Relaxed structures: MgSnN2

In MgSnN2, one N atom in 16 (next to 3 Mg and 2 Sn) was replaced by C or S. All runs used one cell of 32 atoms, in which the atoms and the lattice relaxed.

C substituting for N (next to 3 Mg and 2 Sn) in MgSnN2 (P-6m2), 1 in 16, relaxed in PBE (VASP):
{"group": "P-6m2", "cell": {"a": 7.51, "c": 8.821}, "sites": [["C", "1a", 0, 0, 0], ["Mg", "1e", "2/3", "1/3", 0], ["Mg", "1f", "2/3", "1/3", 0.5], ["Mg", "3j", 0.1732, 0.3465, 0], ["Mg", "3k", 0.1668, 0.3336, 0.5], ["N", "1b", 0, 0, 0.5], ["N", "2i", "2/3", "1/3", 0.2498], ["N", "3j", 0.5002, 0.0003, 0], ["N", "3k", 0.5005, 0.001, 0.5], ["N", "6n", 0.1685, 0.337, 0.2511], ["Sn", "2g", 0, 0, 0.2499], ["Sn", "6n", 0.5002, 0.0004, 0.2511]]}

S substituting for N (next to 3 Mg and 2 Sn) in MgSnN2 (P-6m2), 1 in 16, relaxed in PBE (VASP):
{"group": "P-6m2", "cell": {"a": 7.528, "c": 9.089}, "sites": [["Mg", "1e", "2/3", "1/3", 0], ["Mg", "1f", "2/3", "1/3", 0.5], ["Mg", "3j", 0.1845, 0.369, 0], ["Mg", "3k", 0.1735, 0.3469, 0.5], ["N", "1b", 0, 0, 0.5], ["N", "2i", "2/3", "1/3", 0.2486], ["N", "3j", 0.5001, 0.0002, 0], ["N", "3k", 0.5012, 0.0023, 0.5], ["N", "6n", 0.1672, 0.3344, 0.2535], ["S", "1a", 0, 0, 0], ["Sn", "2g", 0, 0, 0.2742], ["Sn", "6n", 0.5012, 0.0023, 0.2528]]}
